TbFeGa4 (Cmcm)

The starting structure is that of LuNiGa4 (Cmcm), with Lu replaced by Tb, and Ni replaced by Fe.

Method
VASP relaxed the atoms and the lattice in PBE, with PBE PAW potentials (Fe_pv, Ga_d, Tb_3), a 520 eV cutoff, Gaussian smearing of 0.1 eV and 7×7×4 k-points along the computed cell's own vectors. The spins are collinear and spin–orbit coupling is left out, so no moment has an orbital part. An atom's moment is the part within a sphere round it, so the atoms' moments needn't add up to the cell's. In a test, such moments on V to Ni lay typically 0.2 to 0.4 μB from measured ordered moments. In a test, a search of spin orders like the one below ended with antiparallel spins for three in four known antiferromagnets, and with parallel ones for seven in eight ferromagnets.

Computing times, on virtual CPUs of a shared Intel Xeon server
Method | k-points | Work | Runs | Total CPU time
PBE (VASP) | 7×7×4 | 1 cell of 12 atoms, relaxed | 8 | 9.7 h
A total includes any relaxation, mostly from another method's geometry, and further runs for band edges, spin states, other properties or references, whose cells and meshes can differ.

The 4f electrons of Tb are frozen in the core, as in Tb³⁺, so no computed moment includes theirs. By Hund's rules the free ion has 9 μB, from spin and orbit together, and a crystal's field can lower that. The PBE formation energy is against the pure elements, each relaxed by the same method, and has no fitted corrections. In a test on known compounds, such values lay typically 0.05 eV per atom from measured enthalpies, and over 0.18 in one case of ten. It doesn't show whether the crystal is stable against other compounds.

Structure
The crystal is orthorhombic (Cmcm). Its 12-atom cell in POSCAR format:
TbFeGa4
1.0
2.0535 -7.8426 0
2.0535 7.8426 0
0 0 6.5082
Fe Ga Tb
2 8 2
Direct
0.2249 0.7751 0.25
0.7751 0.2249 0.75
0.5 0.5 0.5
0.5 0.5 0
0.0738 0.9262 0.25
0.9262 0.0738 0.75
0.686 0.314 0.449
0.314 0.686 0.551
0.686 0.314 0.051
0.314 0.686 0.949
0.8806 0.1194 0.25
0.1194 0.8806 0.75

Spin moments in μB, without the 4f electrons of Tb, in the same order of atoms:
PBE: 0.96 −0.96 0.00 0.00 −0.01 0.01 0.00 0.00 0.00 0.00 0.01 −0.01

Results
Property | Method and value
Net spin moment of the 12-atom cell, without the 4f electrons of Tb | PBE gives 0.00 μB
Formation energy | PBE gives −0.386 eV/atom
Volume | PBE gives 17.47 Å³ per atom

In PBE the state given has antiparallel spins that cancel, and no gap or one of under 0.1 eV. Its spins started with sizes of 3 μB on Fe. The crystal was first relaxed from a start with parallel spins, and two other patterns of signs were then tried at that geometry. The lower lay 11 meV per atom of Fe below the first state, so it was relaxed in its turn and is the one given. The first had no atom with a moment of 0.1 μB or more, with a net moment of 0.01 μB for this cell. An order that wasn't tried may lie lower. The relaxation kept the symmetry of the atoms and their starting spins. Any distortions of under 0.02 Å were then averaged out.